Relaxed structures: Ru4PtGa5

In Ru4PtGa5, every Pt atom was replaced by Cu, Zn or Pd. Each began in the structure of Ru4PtGa5, and the atoms and the lattice relaxed within its symmetry.

Ru4PtGa5 (P4/mmm), relaxed in WC (GPAW):
{"group": "P4/mmm", "cell": {"a": 3.027, "c": 14.969}, "sites": [["Ga", "1d", 0.5, 0.5, 0.5], ["Ga", "2h", 0.5, 0.5, 0.1086], ["Ga", "2h", 0.5, 0.5, 0.3022], ["Pt", "1a", 0, 0, 0], ["Ru", "2g", 0, 0, 0.2008], ["Ru", "2g", 0, 0, 0.4006]]}

Ru4PtGa5 (P4/mmm), relaxed in HSE06 (our DFT code):
{"group": "P4/mmm", "cell": {"a": 3.024, "c": 14.924}, "sites": [["Ga", "1d", 0.5, 0.5, 0.5], ["Ga", "2h", 0.5, 0.5, 0.1105], ["Ga", "2h", 0.5, 0.5, 0.3036], ["Pt", "1a", 0, 0, 0], ["Ru", "2g", 0, 0, 0.1998], ["Ru", "2g", 0, 0, 0.4001]]}

Ru4CuGa5 (P4/mmm), relaxed in HSE06 (our DFT code):
{"group": "P4/mmm", "cell": {"a": 3.039, "c": 14.586}, "sites": [["Cu", "1a", 0, 0, 0], ["Ga", "1d", 0.5, 0.5, 0.5], ["Ga", "2h", 0.5, 0.5, 0.1043], ["Ga", "2h", 0.5, 0.5, 0.2998], ["Ru", "2g", 0, 0, 0.1931], ["Ru", "2g", 0, 0, 0.3983]]}

Ru4ZnGa5 (P4/mmm), relaxed in HSE06 (our DFT code):
{"group": "P4/mmm", "cell": {"a": 3.093, "c": 14.377}, "sites": [["Ga", "1d", 0.5, 0.5, 0.5], ["Ga", "2h", 0.5, 0.5, 0.1066], ["Ga", "2h", 0.5, 0.5, 0.3001], ["Ru", "2g", 0, 0, 0.1902], ["Ru", "2g", 0, 0, 0.397], ["Zn", "1a", 0, 0, 0]]}

Ru4PdGa5 (P4/mmm), relaxed in PBEsol (our DFT code):
{"group": "P4/mmm", "cell": {"a": 3.011, "c": 14.925}, "sites": [["Ga", "1d", 0.5, 0.5, 0.5], ["Ga", "2h", 0.5, 0.5, 0.1073], ["Ga", "2h", 0.5, 0.5, 0.3015], ["Pd", "1a", 0, 0, 0], ["Ru", "2g", 0, 0, 0.2002], ["Ru", "2g", 0, 0, 0.4005]]}

Ru4PdGa5 (P4/mmm), relaxed in WC (GPAW):
{"group": "P4/mmm", "cell": {"a": 3.021, "c": 14.969}, "sites": [["Ga", "1d", 0.5, 0.5, 0.5], ["Ga", "2h", 0.5, 0.5, 0.1073], ["Ga", "2h", 0.5, 0.5, 0.3016], ["Pd", "1a", 0, 0, 0], ["Ru", "2g", 0, 0, 0.2002], ["Ru", "2g", 0, 0, 0.4005]]}

Ru4PdGa5 (P4/mmm), relaxed in r2SCAN+SOC (our DFT code):
{"group": "P4/mmm", "cell": {"a": 3.021, "c": 14.967}, "sites": [["Ga", "1d", 0.5, 0.5, 0.5], ["Ga", "2h", 0.5, 0.5, 0.1082], ["Ga", "2h", 0.5, 0.5, 0.3018], ["Pd", "1a", 0, 0, 0], ["Ru", "2g", 0, 0, 0.2001], ["Ru", "2g", 0, 0, 0.4004]]}

Ru4PdGa5 (P4/mmm), relaxed in HSE06 (our DFT code):
{"group": "P4/mmm", "cell": {"a": 3.021, "c": 14.929}, "sites": [["Ga", "1d", 0.5, 0.5, 0.5], ["Ga", "2h", 0.5, 0.5, 0.11], ["Ga", "2h", 0.5, 0.5, 0.3033], ["Pd", "1a", 0, 0, 0], ["Ru", "2g", 0, 0, 0.1999], ["Ru", "2g", 0, 0, 0.4003]]}
